Relaxed structures: WTe2

Biaxial strain was applied to a sheet of WTe2 in its plane. Positive strain is tensile. Only the atoms relaxed in the strained cells.

A sheet of WTe2, relaxed in PBEsol (GPAW):
6
Lattice="3.4284 0 0 0 6.2402 0 0 0 17.1887" pbc="T T F"
Te 0 4.375 6.515
Te 1.714 1.306 7.124
W 1.714 3.751 8.493
W 0 5.982 8.694
Te 0 2.187 10.063
Te 1.714 5.358 10.672

A sheet of WTe2, relaxed in revPBE (ABINIT):
6
Lattice="3.531 0 0 0 6.3549 0 0 0 17.1887" pbc="T T F"
Te 0 4.445 6.485
Te 1.766 1.316 7.114
W 1.766 3.83 8.488
W 0 6.082 8.7
Te 0 2.241 10.074
Te 1.766 5.467 10.703

A sheet of WTe2, relaxed in r2SCAN (VASP):
6
Lattice="3.4984 0 0 0 6.2898 0 0 0 17.1887" pbc="T T F"
Te 0 4.399 6.524
Te 1.749 1.301 7.132
W 1.749 3.787 8.49
W 0 6.023 8.697
Te 0 2.22 10.056
Te 1.749 5.412 10.663

A sheet of WTe2, relaxed in PBE (CP2K):
6
Lattice="3.5277 0 0 0 6.3255 0 0 0 17.1887" pbc="T T F"
Te 0 4.424 6.484
Te 1.764 1.306 7.115
W 1.764 3.818 8.487
W 0 6.048 8.701
Te 0 2.235 10.072
Te 1.764 5.443 10.703

A sheet of WTe2, -1.5% biaxial strain in its plane, relaxed in PBEsol (GPAW):
6
Lattice="3.3767 0 0 0 6.1469 0 0 0 17.1887" pbc="T T F"
Te 0 4.313 6.497
Te 1.688 1.29 7.097
W 1.688 3.691 8.495
W 0 5.897 8.692
Te 0 2.152 10.091
Te 1.688 5.275 10.69

A sheet of WTe2, -1.5% biaxial strain in its plane, relaxed in r2SCAN (VASP):
6
Lattice="3.4462 0 0 0 6.195 0 0 0 17.1887" pbc="T T F"
Te 0 4.335 6.505
Te 1.723 1.287 7.108
W 1.723 3.728 8.492
W 0 5.935 8.695
Te 0 2.181 10.079
Te 1.723 5.328 10.682

A sheet of WTe2, -1.5% biaxial strain in its plane, relaxed in PBE (CP2K):
6
Lattice="3.4746 0 0 0 6.2307 0 0 0 17.1887" pbc="T T F"
Te 0 4.361 6.464
Te 1.737 1.292 7.09
W 1.737 3.758 8.488
W 0 5.961 8.699
Te 0 2.196 10.097
Te 1.737 5.357 10.723

A sheet of WTe2, -0.75% biaxial strain in its plane, relaxed in PBEsol (GPAW):
6
Lattice="3.4024 0 0 0 6.1937 0 0 0 17.1887" pbc="T T F"
Te 0 4.344 6.506
Te 1.701 1.298 7.111
W 1.701 3.721 8.494
W 0 5.94 8.693
Te 0 2.169 10.077
Te 1.701 5.317 10.681

A sheet of WTe2, -0.75% biaxial strain in its plane, relaxed in r2SCAN (VASP):
6
Lattice="3.4724 0 0 0 6.2422 0 0 0 17.1887" pbc="T T F"
Te 0 4.367 6.515
Te 1.736 1.294 7.12
W 1.736 3.758 8.491
W 0 5.979 8.696
Te 0 2.2 10.067
Te 1.736 5.37 10.673

A sheet of WTe2, -0.75% biaxial strain in its plane, relaxed in PBE (CP2K):
6
Lattice="3.5011 0 0 0 6.2781 0 0 0 17.1887" pbc="T T F"
Te 0 4.393 6.474
Te 1.751 1.299 7.103
W 1.751 3.788 8.487
W 0 6.004 8.7
Te 0 2.216 10.084
Te 1.751 5.4 10.713

A sheet of WTe2, +0.75% biaxial strain in its plane, relaxed in PBEsol (GPAW):
6
Lattice="3.4539 0 0 0 6.2873 0 0 0 17.1887" pbc="T T F"
Te 0 4.406 6.524
Te 1.727 1.314 7.137
W 1.727 3.781 8.492
W 0 6.026 8.695
Te 0 2.206 10.051
Te 1.727 5.401 10.663

A sheet of WTe2, +0.75% biaxial strain in its plane, relaxed in r2SCAN (VASP):
6
Lattice="3.5249 0 0 0 6.3365 0 0 0 17.1887" pbc="T T F"
Te 0 4.431 6.534
Te 1.762 1.308 7.143
W 1.762 3.816 8.489
W 0 6.067 8.698
Te 0 2.239 10.045
Te 1.762 5.453 10.653

A sheet of WTe2, +0.75% biaxial strain in its plane, relaxed in PBE (CP2K):
6
Lattice="3.554 0 0 0 6.373 0 0 0 17.1887" pbc="T T F"
Te 0 4.455 6.494
Te 1.777 1.312 7.127
W 1.777 3.848 8.486
W 0 6.093 8.701
Te 0 2.256 10.061
Te 1.777 5.486 10.693

A sheet of WTe2, +1.5% biaxial strain in its plane, relaxed in PBEsol (GPAW):
6
Lattice="3.4796 0 0 0 6.3341 0 0 0 17.1887" pbc="T T F"
Te 0 4.438 6.533
Te 1.74 1.321 7.149
W 1.74 3.811 8.492
W 0 6.069 8.696
Te 0 2.225 10.039
Te 1.74 5.442 10.654

A sheet of WTe2, +1.5% biaxial strain in its plane, relaxed in revPBE (ABINIT):
6
Lattice="3.5838 0 0 0 6.4503 0 0 0 17.1887" pbc="T T F"
Te 0 4.508 6.505
Te 1.792 1.329 7.138
W 1.792 3.89 8.486
W 0 6.171 8.701
Te 0 2.282 10.05
Te 1.792 5.553 10.683

A sheet of WTe2, +1.5% biaxial strain in its plane, relaxed in r2SCAN (VASP):
6
Lattice="3.5511 0 0 0 6.3837 0 0 0 17.1887" pbc="T T F"
Te 0 4.463 6.544
Te 1.776 1.314 7.153
W 1.776 3.845 8.488
W 0 6.112 8.699
Te 0 2.259 10.034
Te 1.776 5.494 10.644

A sheet of WTe2, +1.5% biaxial strain in its plane, relaxed in PBE (CP2K):
6
Lattice="3.5805 0 0 0 6.4204 0 0 0 17.1887" pbc="T T F"
Te 0 4.486 6.504
Te 1.79 1.318 7.138
W 1.79 3.877 8.485
W 0 6.137 8.702
Te 0 2.276 10.049
Te 1.79 5.528 10.683
